Relaxed structures: CsCu2Cl3

Biaxial strain was applied to CsCu2Cl3 in the (001) plane. Positive strain is tensile. The atoms and the rest of the lattice relaxed, so that the only stress is the imposed one.

CsCu2Cl3 (Cmcm), +1.5% biaxial strain in the (001) plane, relaxed in r2SCAN (VASP):
{"group": "Cmcm", "cell": {"a": 9.958, "b": 12.396, "c": 5.199}, "sites": [["Cl", "4c", 0, 0.1003, 0.25], ["Cl", "8g", 0.22, 0.3776, 0.25], ["Cs", "4c", 0, 0.3035, 0.75], ["Cu", "8e", 0.1714, 0, 0]]}

CsCu2Cl3 (Cmcm), +1.5% biaxial strain in the (001) plane, relaxed in PBEsol (VASP):
{"group": "Cmcm", "cell": {"a": 9.845, "b": 12.414, "c": 5.099}, "sites": [["Cl", "4c", 0, 0.099, 0.25], ["Cl", "8g", 0.2197, 0.3775, 0.25], ["Cs", "4c", 0, 0.2991, 0.75], ["Cu", "8e", 0.1717, 0, 0]]}

CsCu2Cl3 (Cmcm), +3% biaxial strain in the (001) plane, relaxed in r2SCAN (VASP):
{"group": "Cmcm", "cell": {"a": 10.105, "b": 12.579, "c": 5.143}, "sites": [["Cl", "4c", 0, 0.0985, 0.75], ["Cl", "8g", 0.2217, 0.3783, 0.75], ["Cs", "4c", 0, 0.3004, 0.25], ["Cu", "8e", 0.171, 0, 0]]}

CsCu2Cl3 (Cmcm), +3% biaxial strain in the (001) plane, relaxed in PBEsol (VASP):
{"group": "Cmcm", "cell": {"a": 9.991, "b": 12.597, "c": 5.054}, "sites": [["Cl", "4c", 0, 0.0968, 0.25], ["Cl", "8g", 0.2213, 0.3783, 0.25], ["Cs", "4c", 0, 0.2955, 0.75], ["Cu", "8e", 0.1717, 0, 0]]}

CsCu2Cl3 (Cmcm), +4.5% biaxial strain in the (001) plane, relaxed in r2SCAN (VASP):
{"group": "Cmcm", "cell": {"a": 10.252, "b": 12.762, "c": 5.091}, "sites": [["Cl", "4c", 0, 0.0971, 0.25], ["Cl", "8g", 0.2235, 0.3791, 0.25], ["Cs", "4c", 0, 0.2977, 0.75], ["Cu", "8e", 0.1699, 0, 0]]}

CsCu2Cl3 (Cmcm), +4.5% biaxial strain in the (001) plane, relaxed in PBEsol (VASP):
{"group": "Cmcm", "cell": {"a": 10.136, "b": 12.781, "c": 5.016}, "sites": [["Cl", "4c", 0, 0.0953, 0.75], ["Cl", "8g", 0.2236, 0.3793, 0.75], ["Cs", "4c", 0, 0.293, 0.25], ["Cu", "8e", 0.1704, 0, 0]]}

CsCu2Cl3 (Cmcm), +4.5% biaxial strain in the (001) plane, other dimensions held, relaxed in r2SCAN (VASP):
{"group": "Cmcm", "cell": {"a": 10.252, "b": 12.762, "c": 5.263}, "sites": [["Cl", "4c", 0, 0.0957, 0.25], ["Cl", "8g", 0.2255, 0.3811, 0.25], ["Cs", "4c", 0, 0.297, 0.75], ["Cu", "8e", 0.1696, 0, 0]]}

CsCu2Cl3 (Cmcm), +4.5% biaxial strain in the (001) plane, other dimensions held, relaxed in PBEsol (VASP):
{"group": "Cmcm", "cell": {"a": 10.136, "b": 12.781, "c": 5.152}, "sites": [["Cl", "4c", 0, 0.0943, 0.75], ["Cl", "8g", 0.2255, 0.3808, 0.75], ["Cs", "4c", 0, 0.2918, 0.25], ["Cu", "8e", 0.1699, 0, 0]]}
